Relaxed structures: Bi2RuAlO6

In Bi2RuAlO6 at 8 GPa, every Al atom was replaced by Sc, Fe or Ga. Each began in the structure of Bi2RuAlO6, and the atoms and the lattice relaxed at 8 GPa within its symmetry.

Bi2RuScO6 (P4/mmm), at 8 GPa, spin-polarized, relaxed in PBE:
{"group": "P4/mmm", "cell": {"a": 3.95, "c": 7.986}, "sites": [["Bi", "2h", 0.5, 0.5, 0.242], ["O", "2e", 0, 0.5, 0.5], ["O", "2f", 0, 0.5, 0], ["O", "2g", 0, 0, 0.2555], ["Ru", "1b", 0, 0, 0.5], ["Sc", "1a", 0, 0, 0]]}

Bi2RuFeO6 (P4/mmm), at 8 GPa, spin-polarized, relaxed in PBE:
{"group": "P4/mmm", "cell": {"a": 3.856, "c": 7.865}, "sites": [["Bi", "2h", 0.5, 0.5, 0.2349], ["Fe", "1a", 0, 0, 0], ["O", "2e", 0, 0.5, 0.5], ["O", "2f", 0, 0.5, 0], ["O", "2g", 0, 0, 0.2475], ["Ru", "1b", 0, 0, 0.5]]}

Bi2RuGaO6 (P4/mmm), at 8 GPa, spin-polarized, relaxed in PBE:
{"group": "P4/mmm", "cell": {"a": 3.865, "c": 7.886}, "sites": [["Bi", "2h", 0.5, 0.5, 0.2398], ["Ga", "1a", 0, 0, 0], ["O", "2e", 0, 0.5, 0.5], ["O", "2f", 0, 0.5, 0], ["O", "2g", 0, 0, 0.2471], ["Ru", "1b", 0, 0, 0.5]]}
